Relaxed structures: Co3PtPd

Films of Co3PtPd with (11-20) faces were cut to different thicknesses. Each has the bulk's composition, and bare surfaces. The in-plane lattice was held at the bulk's, and all atoms relaxed.

The (11-20) surface of Co3PtPd (R3m), 5.3 Å film, spin-polarized, relaxed in PBEsol:
20
Lattice="10.5544 0 0 -0.6543 4.5043 0 0 0 16.9418" pbc="T T F"
Pd 1.485 4.038 6.443
Pt 5.91 3.171 6.468
Co 8.475 0.463 6.801
Co 4.017 1.395 6.772
Co 10.141 2.2 6.827
Pt 6.221 0.916 7.726
Pd 1.829 1.785 7.765
Co 8.117 2.727 7.778
Co 3.696 3.619 7.766
Co 9.836 4.46 7.791
Co 8.444 0.475 9.164
Co 4.023 1.366 9.176
Co 10.163 2.208 9.151
Pt 5.894 3.168 9.216
Pd 1.502 4.037 9.177
Co 8.148 2.715 10.14
Co 9.814 4.452 10.114
Co 3.69 3.647 10.17
Pt 6.237 0.919 10.474
Pd 1.812 1.786 10.498

The (11-20) surface of Co3PtPd (R3m), 6.6 Å film, spin-polarized, relaxed in PBEsol:
25
Lattice="10.5544 0 0 -0.6543 4.5043 0 0 0 18.2557" pbc="T T F"
Pt 5.907 3.175 6.477
Pd 1.48 4.035 6.451
Co 8.499 0.454 6.782
Co 4.017 1.376 6.759
Co 10.125 2.22 6.81
Pt 6.24 0.927 7.71
Pd 1.814 1.78 7.736
Co 8.125 2.705 7.826
Co 3.698 3.618 7.793
Co 9.827 4.481 7.858
Co 8.489 0.473 9.128
Co 4.022 1.353 9.128
Co 10.11 2.233 9.128
Pt 5.877 3.174 9.128
Pd 1.52 4.034 9.128
Co 8.125 2.705 10.429
Co 9.827 4.481 10.397
Pt 6.24 0.927 10.545
Pd 1.814 1.78 10.519
Co 3.698 3.618 10.463
Co 10.125 2.22 11.445
Co 8.499 0.454 11.474
Co 4.017 1.376 11.497
Pt 5.907 3.175 11.779
Pd 1.48 4.035 11.805

The (11-20) surface of Co3PtPd (R3m), 7.9 Å film, spin-polarized, relaxed in PBEsol:
30
Lattice="10.5544 0 0 -0.6543 4.5043 0 0 0 19.5696" pbc="T T F"
Pt 5.919 3.167 6.448
Pd 1.472 4.04 6.42
Co 8.493 0.458 6.82
Co 4.021 1.383 6.764
Co 10.13 2.226 6.857
Pt 6.232 0.918 7.72
Pd 1.821 1.782 7.738
Co 8.127 2.7 7.849
Co 3.694 3.613 7.769
Co 9.829 4.495 7.869
Pt 5.88 3.17 9.115
Pd 1.512 4.032 9.1
Co 8.482 0.475 9.17
Co 4.014 1.355 9.154
Co 10.129 2.22 9.183
Co 8.155 2.728 10.4
Co 3.687 3.607 10.416
Co 9.802 4.472 10.386
Pt 6.208 0.918 10.455
Pd 1.84 1.78 10.47
Co 8.454 0.448 11.721
Co 10.156 2.243 11.701
Co 4.021 1.361 11.8
Pt 5.905 3.17 11.849
Pd 1.494 4.034 11.831
Co 8.166 2.71 12.75
Co 9.803 4.478 12.713
Co 3.694 3.635 12.806
Pt 6.246 0.915 13.121
Pd 1.799 1.788 13.149

The (11-20) surface of Co3PtPd (R3m), 9.2 Å film, spin-polarized, relaxed in PBEsol:
35
Lattice="10.5544 0 0 -0.6543 4.5043 0 0 0 20.8835" pbc="T T F"
Pd 1.467 4.041 6.437
Pt 5.931 3.168 6.472
Co 8.508 0.45 6.838
Co 4.023 1.381 6.768
Co 10.118 2.232 6.877
Pt 6.241 0.916 7.703
Pd 1.817 1.784 7.724
Co 3.692 3.622 7.784
Co 8.124 2.701 7.888
Co 9.829 4.496 7.912
Co 4.015 1.346 9.132
Pt 5.875 3.168 9.122
Pd 1.51 4.032 9.105
Co 8.484 0.476 9.184
Co 10.129 2.224 9.195
Pt 6.222 0.918 10.442
Pd 1.825 1.778 10.442
Co 8.155 2.726 10.442
Co 3.679 3.616 10.442
Co 9.803 4.466 10.442
Co 8.484 0.476 11.7
Co 10.129 2.224 11.689
Co 4.015 1.346 11.752
Pt 5.875 3.168 11.761
Pd 1.51 4.032 11.778
Co 8.124 2.701 12.996
Co 9.829 4.496 12.972
Co 3.692 3.622 13.1
Pt 6.241 0.916 13.181
Pd 1.817 1.784 13.16
Co 8.508 0.45 14.046
Co 10.118 2.232 14.006
Co 4.023 1.381 14.115
Pt 5.931 3.168 14.412
Pd 1.467 4.041 14.446
